Relaxed structures: Li

In pure Li, every Li atom was replaced by K or Sr. Each began in the structure of Li, and the atoms and the lattice relaxed within its symmetry.

Sr (Im-3m), relaxed in LDA (SIESTA):
{"group": "Im-3m", "cell": {"a": 4.525}, "sites": [["Sr", "2a", 0, 0, 0]]}
